RuCu3Al4 (Cmmm)

The starting structure is that of AlCu (Pm-3m), with 1/4 of the Cu replaced by Ru in one ordered arrangement.

Structure relaxed by r2SCAN in our DFT code. Relaxed separately: the hybrid HSE06 (our DFT code) and PBEsol (our DFT code).

Computing times, on virtual CPUs of a shared AMD EPYC server
Method | k-points | One run
r2SCAN (our DFT code) | 8×8×13 | 74 s on 1 CPU
r2SCAN (VASP) | 8×8×13 | not given
PBEsol (our DFT code) | 8×8×13 | 56 s on 1 CPU
r2SCAN+SOC (our DFT code) | 8×8×13 | 70 s on 2 CPUs
HSE06 (our DFT code) | 7×7×11 | 36 s on 8 CPUs
HSE12s+SOC (our DFT code) | 7×7×11 | 2.4 min on 16 CPUs
One run is the wall time to compute the 8-atom cell from scratch, at fixed geometry with those k-points, plus any analysis of its bands, orbitals and charges, which differs between methods.

The resistivity is only the part that phonons cause in a perfect, ordered crystal, by the Boltzmann equation with harmonic phonons and no thermal expansion. In tests, half of 74 compounds measured 1.1 to 2 times r2SCAN's value, or 1.2 to 2.1 times PBEsol's, in part from their defects. A quarter measured more, carbides often several times as much, and a few about a third less than was computed. The mean over directions is the inverse of the mean conductivity, and is near a polycrystal's value. HSE06 tends to make a metal's bands too wide and its moments too large, so a GGA is often nearer to measurement. The density of states is a broadened average over interpolated bands, and can be 20% or more from the value at the Fermi level itself.

data_RuCu3Al4
_symmetry_space_group_name_H-M 'Cmmm'
_symmetry_Int_Tables_number 65
_cell_length_a 5.8
_cell_length_b 11.862
_cell_length_c 3.018
_cell_angle_alpha 90
_cell_angle_beta 90
_cell_angle_gamma 90
loop_
_atom_site_label
_atom_site_fract_x
_atom_site_fract_y
_atom_site_fract_z
Al1 0.2505 0.1239 0
Cu1 0 0.251 0.5
Cu2 0 0 0.5
Ru1 0 0.5 0.5

Property | Method and value
Formation energy (eV/atom) | r2SCAN gives −0.407, HSE06 gives −0.434, PBEsol gives −0.372
Volume per atom (Å³) | r2SCAN gives 12.98, HSE06 gives 13.16, PBEsol gives 12.93
Resistivity from phonons at 300 K (mean over directions), in μΩ cm | PBEsol gives 17.3
Bulk modulus (GPa) | PBEsol gives 153
Density of states at E_F (states/eV per atom) | r2SCAN gives 0.31, HSE06 gives 0.25, PBEsol gives 0.33

It has no band gap in r2SCAN. It has none in HSE06 or HSE12s+SOC either.

At 0 K, PBEsol finds no imaginary vibration in a supercell of 128 atoms.